Relaxed structures: CaY2O2

Films of CaY2O2 were cut with (100) or (101) faces. Each has the bulk's composition, and bare surfaces. Indices refer to the conventional cell of the ordered crystal (I4/mmm). The in-plane lattice was held at the bulk's, and all atoms relaxed.

The (101) surface of CaY2O2 (I4/mmm), 11.3 Å film, relaxed in r2SCAN:
15
Lattice="3.9081 0 0 -1.9541 8.8352 0 0 0 22.9324" pbc="T T F"
Y 1.954 2.474 6.58
O 0 3.372 6.624
Ca 1.954 7.935 7.923
O 1.954 3.245 8.572
Y 0 4.264 8.705
Y 1.954 1.808 10.306
O 0 2.897 10.487
Ca 1.954 7.06 11.466
O 1.954 2.388 12.445
Y 0 3.477 12.626
Y 1.954 1.021 14.228
O 0 2.04 14.36
Ca 1.954 6.186 15.01
O 1.954 1.914 16.308
Y 0 2.811 16.352

The (101) surface of CaY2O2 (I4/mmm), 11.3 Å film, relaxed in PBEsol:
15
Lattice="3.8821 0 0 -1.941 8.6612 0 0 0 22.9324" pbc="T T F"
Y 1.941 2.453 6.613
O 0 3.349 6.659
Ca 1.941 7.8 7.961
O 1.941 3.207 8.595
Y 0 4.215 8.732
Y 1.941 1.77 10.309
O 0 2.849 10.495
Ca 1.941 6.921 11.466
O 1.941 2.332 12.438
Y 0 3.411 12.623
Y 1.941 0.966 14.2
O 0 1.974 14.338
Ca 1.941 6.042 14.972
O 1.941 1.832 16.273
Y 0 2.728 16.319
